Relaxed structures: PuBr3

One point defect at a time was put into PuBr3: Br vacancy (3-fold site); Br-on-Pu antisite; O interstitial. The perfect cell has 24 atoms. In each cell the atoms and the lattice relaxed.

A neutral Br-on-Pu antisite in PuBr3 (Cmcm), 24-atom cell, spin-polarized, relaxed in rVV10:
{"group": "Amm2", "cell": {"a": 9.161, "b": 12.326, "c": 12.83}, "sites": [["Br", "2a", 0, 0, 0.414], ["Br", "2b", 0.5, 0, 0.3185], ["Br", "2b", 0.5, 0, 0.5847], ["Br", "4c", 0.1885, 0, 0.1478], ["Br", "4c", 0.3172, 0, 0.8453], ["Br", "4d", 0, 0.1617, 0.9152], ["Br", "4e", 0.5, 0.1731, 0.0802], ["Br", "8f", 0.1807, 0.1648, 0.6366], ["Br", "8f", 0.2993, 0.1917, 0.3585], ["Pu", "2a", 0, 0, 0.7555], ["Pu", "4d", 0, 0.163, 0.2503], ["Pu", "4e", 0.5, 0.1753, 0.7348]]}
